Crystal record: Sc2Fe2N3Cl3 (P-6m2)

This crystal was derived from Y2Mn2N3Cl3 (P-6m2; itself made from YMnO3 by substitution) by replacing Y by In, then replacing In by Sc, then replacing Mn by Fe.

The DFT code relaxed the cell in PBE, with the DFT code's soft PAW datasets, plane waves to 420 eV, Gaussian smearing of 0.1 eV. That geometry also served for the hybrid HSEsol and r2SCAN. A copy was also relaxed with the machine-learned potential SevenNet-l3i5.

Computing times, on virtual CPUs of a shared Intel Xeon (Granite Rapids) server
Method | k-points | One run
PBE | 11×11×2 | 2.3 min on 2 CPUs
r2SCAN | 11×11×2 | 5 min on 1 CPU
HSEsol | 6×6×1 | 4 min on 2 CPUs
SevenNet-l3i5 | n/a | under 1 s on 1 CPU
One run is the wall time to compute the 10-atom cell from scratch, at fixed geometry with those k-points, plus any analysis of its bands, orbitals and charges, which differs between methods.

A machine-learned potential finds that this structure, once disturbed, distorts and gains at least 92 meV per atom. The density of states is a broadened average over interpolated bands, and can be 20% or more from the value at the Fermi level itself. Bulk Sc2Fe2N3Cl3 was computed with parallel spins. At its relaxed geometry under PBE, the lower of two antiparallel starts ends about 215 meV per magnetic atom lower, so the moment, gap and stability given are not the ground state's.

The crystal is hexagonal (P-6m2). Its primitive cell in extended XYZ format, in Å:
10
Lattice="3.5635 0 0 -1.7817 3.0861 0 0 0 14.4991" pbc="T T T"
N 0 2.057 1.952
N 0 2.057 12.547
N 0 0 7.25
Cl 1.782 1.029 10.078
Cl 1.782 1.029 4.421
Cl 0 0 0
Fe 1.782 1.029 7.25
Fe 0 2.057 0
Sc 0 0 2.678
Sc 0 0 11.821

Property | Method and value
Formation energy (eV/atom) | PBE gives −0.651, SevenNet-l3i5 gives −0.742
Spin moment per atom (μB) | PBE gives 0.69, HSEsol gives 0.76, r2SCAN gives 0.76
Volume per atom (Å³) | PBE gives 15.94, SevenNet-l3i5 gives 14.72
Density of states at E_F (states/eV per atom) | PBE gives 0.68, r2SCAN gives 0.23

It has no band gap in PBE, and the states at the Fermi level are mainly Fe d.

At 0 K, SevenNet-l3i5 finds it unstable, with imaginary vibration at the zone centre (down to 228i cm⁻¹).